Crystal record: VFeO3 (R32)

The starting structure is that of V2O3 (C2/c), with 1/2 of the V replaced by Fe in one ordered arrangement.

How was it computed?
PBEsol: plane-wave DFT (GPAW), gave the structure
SevenNet-l3i5: machine-learned potential, relaxed for itself

Computing times, on virtual CPUs of a shared server
Method | k-points | One run
PBEsol (GPAW) | 7×7×7 | 3.8 min on 8 CPUs
SevenNet-l3i5 | n/a | 1.1 s on 1 CPU
One run is the wall time to compute the 10-atom cell from scratch, at fixed geometry with those k-points, plus any analysis of its bands, orbitals and charges, which differs between methods.

A machine-learned potential finds that this structure, once disturbed, distorts and gains at least 11 meV per atom. The density of states is a broadened average over interpolated bands, and can be 20% or more from the value at the Fermi level itself. PBEsol often misses the gap of magnetic compounds like this one. The spins were started parallel, and another order may lie lower.

Where are the atoms?
The crystal is trigonal (R32). Its primitive cell in extended XYZ format, in Å:
10
Lattice="4.3195 -2.4939 0.0191 4.3195 2.4939 0.0191 -2.8996 0 4.5218" pbc="T T T"
O 4.319 -2.257 0.019
O 2.87 2.076 2.28
O 1.428 -0.414 2.274
O 5.604 0.505 0.025
O 3.035 0.505 0.013
O 4.312 -0.414 2.286
V 1.426 1.247 3.215
V 4.314 1.247 1.345
Fe 2.864 -1.247 3.606
Fe 2.875 -1.247 0.954

What does the calculation predict?
Property | Method and value
Formation energy (eV/atom) | PBEsol gives −1.779
Spin moment per atom (μB) | PBEsol gives 0.94
Volume per atom (Å³) | PBEsol gives 9.77, SevenNet-l3i5 gives 10.61
Density of states at E_F (states/eV per atom) | PBEsol gives 0.89

It has no band gap in PBEsol, and the states at the Fermi level are mainly V d and Fe d.

What is known of its stability?
At 0 K, SevenNet-l3i5 finds it unstable, with imaginary vibration at the zone centre (down to 208i cm⁻¹).